Relaxed structures: Zr8C4O3

In Zr8C4O3, one C atom in 8 (site 3 of 3) was replaced by B, N or Ge. All runs used one cell of 30 atoms, in which the atoms and the lattice relaxed.

Zr8C4O3 (C2/m), relaxed in r2SCAN:
{"group": "C2/m", "cell": {"a": 9.281, "b": 9.334, "c": 6.559, "beta": 134.77}, "sites": [["C", "2a", 0, 0, 0], ["C", "2d", 0, 0.5, 0.5], ["C", "4e", 0.25, 0.25, 0], ["O", "2c", 0, 0, 0.5], ["O", "4f", 0.25, 0.25, 0.5], ["Zr", "4g", 0, 0.2423, 0], ["Zr", "4h", 0, 0.2596, 0.5], ["Zr", "4i", 0.2471, 0, 0.0011], ["Zr", "4i", 0.2477, 0, 0.4837]]}

Zr8C4O3 (C2/m), relaxed in PBEsol:
{"group": "C2/m", "cell": {"a": 9.209, "b": 9.249, "c": 6.507, "beta": 134.82}, "sites": [["C", "2a", 0, 0, 0], ["C", "2d", 0, 0.5, 0.5], ["C", "4e", 0.25, 0.25, 0], ["O", "2c", 0, 0, 0.5], ["O", "4f", 0.25, 0.25, 0.5], ["Zr", "4g", 0, 0.2428, 0], ["Zr", "4h", 0, 0.2578, 0.5], ["Zr", "4i", 0.2469, 0, 0.4841], ["Zr", "4i", 0.2471, 0, 0.0011]]}

Zr8C4O3 (C2/m), relaxed in HSE06:
{"group": "C2/m", "cell": {"a": 9.235, "b": 9.293, "c": 6.533, "beta": 134.77}, "sites": [["C", "2a", 0, 0, 0], ["C", "2d", 0, 0.5, 0.5], ["C", "4e", 0.25, 0.25, 0], ["O", "2c", 0, 0, 0.5], ["O", "4f", 0.25, 0.25, 0.5], ["Zr", "4g", 0, 0.2414, 0], ["Zr", "4h", 0, 0.2598, 0.5], ["Zr", "4i", 0.2467, 0, 0.0015], ["Zr", "4i", 0.2467, 0, 0.4818]]}

B substituting for C (site 3 of 3) in Zr8C4O3 (C2/m), 1 in 8, relaxed in r2SCAN:
30
Lattice="0.0122 -4.6784 4.6728 0.0226 4.6769 4.6712 -9.3041 -0.0103 0.0064" pbc="T T T"
Zr -6.97 -2.265 2.332
Zr -9.236 -0.013 2.264
C -6.969 -0.008 2.341
O -2.317 -0.003 2.338
Zr -6.969 2.249 2.35
O -4.629 2.332 2.349
O -0.003 2.331 2.348
Zr -4.702 -0.004 2.417
Zr -0.012 -2.413 4.672
B -6.963 -2.347 4.677
Zr -4.611 -2.272 4.676
C -2.311 -2.342 4.674
Zr -6.931 0.016 4.68
C -4.628 0.002 4.672
Zr -2.338 0 4.679
C -6.958 2.33 4.676
Zr -4.626 2.265 4.673
C -2.306 2.335 4.673
Zr 0.014 2.406 4.673
Zr -6.985 4.645 4.673
C 0.016 4.669 4.675
Zr -4.574 -0.001 6.93
Zr -2.303 -2.251 7.009
O -6.952 -0.009 7.013
C -2.3 -0.004 7.01
Zr -2.297 2.244 7.01
O -4.609 2.34 6.998
O 0.017 2.339 6.997
Zr -0.026 -0.006 7.089
Zr -2.261 -0.007 9.34

B substituting for C (site 3 of 3) in Zr8C4O3 (C2/m), 1 in 8, relaxed in PBEsol:
30
Lattice="0.011 -4.6361 4.6317 0.0215 4.6328 4.6284 -9.2315 -0.0104 0.0085" pbc="T T T"
Zr -9.173 -0.013 2.248
Zr -6.916 -2.258 2.306
C -6.915 -0.009 2.321
O -2.3 -0.003 2.317
Zr -6.915 2.241 2.337
O -4.596 2.312 2.326
O 0 2.311 2.323
Zr -4.658 -0.004 2.394
Zr -0.018 -2.387 4.631
B -6.91 -2.327 4.637
Zr -4.571 -2.256 4.635
C -2.294 -2.321 4.633
Zr -6.878 0.018 4.64
C -4.594 -0.001 4.632
Zr -2.322 -0.001 4.638
Zr -4.589 2.247 4.632
C -6.905 2.308 4.636
C -2.289 2.313 4.631
Zr 0.011 2.379 4.631
Zr -6.932 4.598 4.632
C 0.016 4.627 4.631
Zr -2.286 -2.248 6.948
Zr -4.548 -0.003 6.872
C -2.284 -0.005 6.947
Zr -2.281 2.238 6.947
O -4.578 2.315 6.939
O 0.018 2.314 6.936
O -6.899 -0.01 6.951
Zr -0.019 -0.007 7.022
Zr -2.245 -0.009 9.257

B substituting for C (site 3 of 3) in Zr8C4O3 (C2/m), 1 in 8, relaxed in HSE06:
30
Lattice="0.01 -4.6583 4.6532 0.0198 4.6564 4.6512 -9.2598 -0.0097 0.0113" pbc="T T T"
Zr -6.938 -2.254 2.325
Zr -9.195 -0.013 2.252
C -6.937 -0.008 2.335
O -2.307 -0.003 2.329
Zr -6.937 2.238 2.344
O -4.608 2.323 2.343
O -0.005 2.319 2.339
Zr -4.68 -0.003 2.418
Zr -0.014 -2.41 4.653
B -6.932 -2.337 4.661
Zr -4.591 -2.254 4.658
C -2.302 -2.332 4.656
Zr -6.896 0.016 4.661
C -4.609 0.001 4.654
Zr -2.336 -0.001 4.663
Zr -4.607 2.247 4.655
C -6.928 2.32 4.66
C -2.298 2.325 4.655
Zr 0.012 2.404 4.654
Zr -6.959 4.625 4.659
C 0.014 4.65 4.655
Zr -4.556 -0.001 6.895
Zr -2.295 -2.241 6.98
O -6.922 -0.009 6.987
C -2.293 -0.004 6.981
Zr -2.29 2.233 6.982
O -4.59 2.331 6.97
O 0.012 2.327 6.966
Zr -0.029 -0.007 7.067
Zr -2.25 -0.007 9.299

N substituting for C (site 3 of 3) in Zr8C4O3 (C2/m), 1 in 8, relaxed in r2SCAN:
30
Lattice="0.0311 -4.6598 4.6491 0.0226 4.6562 4.6456 -9.2638 0.0084 -0.0126" pbc="T T T"
Zr -6.979 0.012 0.009
Zr -9.199 0.012 2.243
O -9.241 -2.32 2.318
O -4.63 -2.335 2.328
Zr -6.935 -2.226 2.284
C -6.934 0.005 2.314
O -2.303 0.001 2.321
Zr -6.934 2.237 2.344
Zr -4.67 -0.001 2.385
C -9.229 -4.644 4.634
Zr 0.022 -2.393 4.643
N -6.919 -2.324 4.639
Zr -4.596 -2.264 4.647
C -2.287 -2.329 4.645
Zr -6.89 -0.001 4.619
C -4.609 -0.005 4.643
C -6.923 2.334 4.637
Zr -4.606 2.261 4.642
C -2.291 2.329 4.643
Zr 0.024 2.398 4.645
Zr -2.322 -0.001 4.652
O -9.208 -2.314 6.949
Zr -4.539 -0.004 6.899
O -4.597 -2.329 6.96
Zr -2.273 -2.244 6.97
O -6.908 0.004 6.962
C -2.276 -0.001 6.968
Zr -0.012 0.003 7.037
Zr -2.278 2.243 6.966
Zr -2.229 -0.001 9.284

N substituting for C (site 3 of 3) in Zr8C4O3 (C2/m), 1 in 8, relaxed in PBEsol:
30
Lattice="0.0276 -4.6166 4.6066 0.0201 4.6161 4.606 -9.1932 0.0075 -0.0069" pbc="T T T"
Zr -6.927 0.012 0.01
Zr -9.139 0.011 2.229
O -9.175 -2.298 2.3
O -4.592 -2.311 2.307
Zr -6.884 -2.224 2.277
C -6.883 0.005 2.298
O -2.286 0.002 2.301
Zr -6.882 2.235 2.319
O -4.591 2.309 2.296
Zr -4.627 0 2.367
C -9.163 -4.604 4.598
Zr 0.024 -2.37 4.603
N -6.869 -2.303 4.601
C -2.273 -2.307 4.605
Zr -4.569 -2.243 4.606
Zr -6.839 -0.001 4.586
C -4.575 -0.002 4.604
Zr -2.307 0.001 4.611
Zr -4.575 2.244 4.604
C -6.873 2.314 4.601
C -2.276 2.31 4.604
Zr 0.023 2.375 4.605
Zr -4.518 -0.001 6.841
O -9.146 -2.295 6.896
Zr -2.26 -2.237 6.909
O -6.859 0.005 6.904
C -2.262 0.001 6.908
Zr -2.265 2.24 6.907
Zr -0.007 0.004 6.974
Zr -2.218 0.002 9.204

N substituting for C (site 3 of 3) in Zr8C4O3 (C2/m), 1 in 8, relaxed in HSE06:
30
Lattice="0.0292 -4.6379 4.6301 0.0222 4.6345 4.6268 -9.2174 0.007 -0.0104" pbc="T T T"
Zr -6.951 0.01 0.014
Zr -9.153 0.011 2.227
O -9.194 -2.309 2.311
O -4.609 -2.325 2.32
Zr -6.901 -2.215 2.277
C -6.9 0.004 2.306
O -2.292 0.001 2.312
Zr -6.9 2.224 2.335
Zr -4.647 -0.002 2.386
C -9.186 -4.624 4.618
Zr 0.019 -2.39 4.624
N -6.886 -2.315 4.621
C -2.277 -2.318 4.627
Zr -4.573 -2.246 4.63
Zr -6.849 -0.001 4.599
C -4.585 -0.005 4.625
Zr -2.317 -0.001 4.636
Zr -4.583 2.242 4.624
C -6.889 2.322 4.62
C -2.28 2.318 4.625
Zr 0.022 2.394 4.626
O -9.162 -2.304 6.923
O -4.577 -2.32 6.932
Zr -2.263 -2.233 6.941
O -6.875 0.003 6.935
Zr -4.518 -0.005 6.863
C -2.266 -0.001 6.94
Zr -2.268 2.232 6.939
Zr -0.014 0.003 7.017
Zr -2.215 -0.001 9.244

Ge substituting for C (site 3 of 3) in Zr8C4O3 (C2/m), 1 in 8, relaxed in r2SCAN:
30
Lattice="-0.0086 -4.7546 4.7355 0.0489 4.7273 4.708 -9.4122 -0.0573 0.0014" pbc="T T T"
O -4.671 -2.364 2.346
Zr -9.342 -0.076 2.277
C -7.049 -0.05 2.362
Zr -4.756 -0.024 2.447
O -2.343 -0.021 2.361
O -4.65 2.345 2.375
O -0.015 2.322 2.377
Zr -7.056 2.205 2.508
Zr -0.16 -2.503 4.718
Ge -7.053 -2.427 4.73
C -2.347 -2.398 4.729
Zr -4.535 -2.294 4.74
C -4.652 -0.019 4.718
Zr -2.365 -0.013 4.727
Zr -6.96 0.085 4.74
C -7.025 2.314 4.716
Zr -4.633 2.256 4.706
C -2.319 2.342 4.715
Zr -0.004 2.429 4.724
Zr -7.089 4.542 4.692
Zr -2.273 4.698 4.704
C 0.015 4.704 4.713
Zr -6.993 2.423 6.924
Zr -4.609 -0.026 6.998
Zr -2.334 -2.297 7.092
O -7.029 -0.063 7.084
C -2.323 -0.035 7.083
Zr -2.311 2.228 7.074
O 0.013 2.34 7.055
Zr -0.037 -0.044 7.167

Ge substituting for C (site 3 of 3) in Zr8C4O3 (C2/m), 1 in 8, relaxed in PBEsol:
30
Lattice="-0.0109 -4.708 4.6923 0.0464 4.6813 4.6654 -9.3377 -0.0569 0.0058" pbc="T T T"
O -4.64 -2.347 2.329
Zr -9.279 -0.074 2.264
C -6.994 -0.049 2.344
O -2.326 -0.021 2.341
Zr -4.71 -0.024 2.423
O -4.62 2.328 2.354
O -0.011 2.305 2.352
Zr -6.998 2.204 2.487
Zr -0.16 -2.471 4.678
Ge -7 -2.403 4.69
C -2.331 -2.375 4.687
Zr -4.501 -2.278 4.696
C -4.62 -0.02 4.678
Zr -2.348 -0.013 4.686
Zr -6.911 0.085 4.697
Zr -4.599 2.24 4.666
C -6.971 2.291 4.676
C -2.302 2.32 4.674
Zr -0.006 2.4 4.681
Zr -7.032 4.497 4.656
Zr -2.256 4.652 4.661
C 0.015 4.659 4.669
Zr -4.586 -0.024 6.94
Zr -6.945 2.379 6.866
Zr -2.321 -2.295 7.03
O -6.977 -0.063 7.023
C -2.308 -0.034 7.02
Zr -2.295 2.226 7.01
O 0.015 2.312 6.993
Zr -0.03 -0.045 7.1

Ge substituting for C (site 3 of 3) in Zr8C4O3 (C2/m), 1 in 8, relaxed in HSE06:
30
Lattice="-0.0118 -4.7363 4.7176 0.0471 4.7072 4.6882 -9.3686 -0.0586 0.0062" pbc="T T T"
O -4.648 -2.35 2.336
Zr -9.3 -0.08 2.263
C -7.018 -0.051 2.356
Zr -4.735 -0.023 2.449
O -2.333 -0.022 2.353
O -4.629 2.337 2.371
O -0.019 2.306 2.37
Zr -7.029 2.191 2.502
Zr -0.162 -2.503 4.701
Ge -7.024 -2.419 4.715
C -2.339 -2.39 4.712
Zr -4.516 -2.277 4.723
C -4.634 -0.021 4.701
Zr -2.363 -0.016 4.712
Zr -6.924 0.083 4.721
Zr -4.615 2.235 4.689
C -6.994 2.302 4.7
C -2.31 2.332 4.697
Zr -0.004 2.428 4.705
Zr -7.064 4.521 4.679
Zr -2.256 4.679 4.682
C 0.014 4.684 4.694
Zr -6.959 2.413 6.898
Zr -4.593 -0.027 6.963
Zr -2.304 2.215 7.049
O 0.009 2.326 7.024
Zr -2.328 -2.288 7.063
O -7 -0.066 7.059
C -2.316 -0.036 7.056
Zr -0.039 -0.046 7.148
